Computed properties of InGeS (P4/nmm)

InGeS was modelled from YGeS (P4/nmm) by replacing Y by In.

Method
The geometry is from PBEsol (our DFT code, 420 eV cutoff) under symmetry constraints. Values from the hybrid HSE06 (our DFT code), the machine-learned potential MACE-MPA-0 and r2SCAN (our DFT code) follow a separate relaxation.

Computing times, on virtual CPUs of a shared Intel Xeon server
Method | k-points | One run
PBEsol (our DFT code) | 9×9×4 | 33 s on 1 CPU
r2SCAN (our DFT code) | 9×9×4 | 20 s on 1 CPU
HSEsol (VASP) | 5×5×2 | not given
HSE06 (our DFT code) | 7×7×3 | 3 min on 2 CPUs
MACE-MPA-0 | n/a | under 1 s on 1 CPU
One run is the wall time to compute the 6-atom cell from scratch, at fixed geometry with those k-points, plus any analysis of its bands, orbitals and charges, which differs between methods.

A machine-learned potential finds that this structure, once disturbed, distorts and gains at least 186 meV per atom. PBEsol: This metal's phonons change too much with the k-mesh or smearing to give. The formation energy's elemental references include the S8 molecule. HSE06 tends to make a metal's bands too wide and its moments too large, so a GGA is often nearer to measurement. The density of states is a broadened average over interpolated bands, and can be 20% or more from the value at the Fermi level itself.

Structure
The crystal is tetragonal (P4/nmm). Its primitive cell in extended XYZ format, in Å:
6
Lattice="3.7247 0 0 0 3.7247 0 0 0 8.9089" pbc="T T T"
S 1.862 0 5.549
S 0 1.862 3.36
Ge 0 0 0
Ge 1.862 1.862 0
In 1.862 0 2.768
In 0 1.862 6.141

Properties
Method | Formation energy (eV/atom) | Volume per atom (Å³) | Density of states at E_F (states/eV per atom)
PBEsol | −0.111 | 20.60 | 0.36
HSE06 | −0.029 | 21.12 | 0.28
MACE-MPA-0 | −0.066 | 21.11 | n/a
r2SCAN | −0.112 | 21.25 | 0.34

It has no band gap in PBEsol, and the states at the Fermi level are mainly Ge p, S p and In s. It has none in HSE06 either.

Stability
At 0 K, PBEsol finds it unstable, with imaginary vibration at the zone centre (down to 61i cm⁻¹).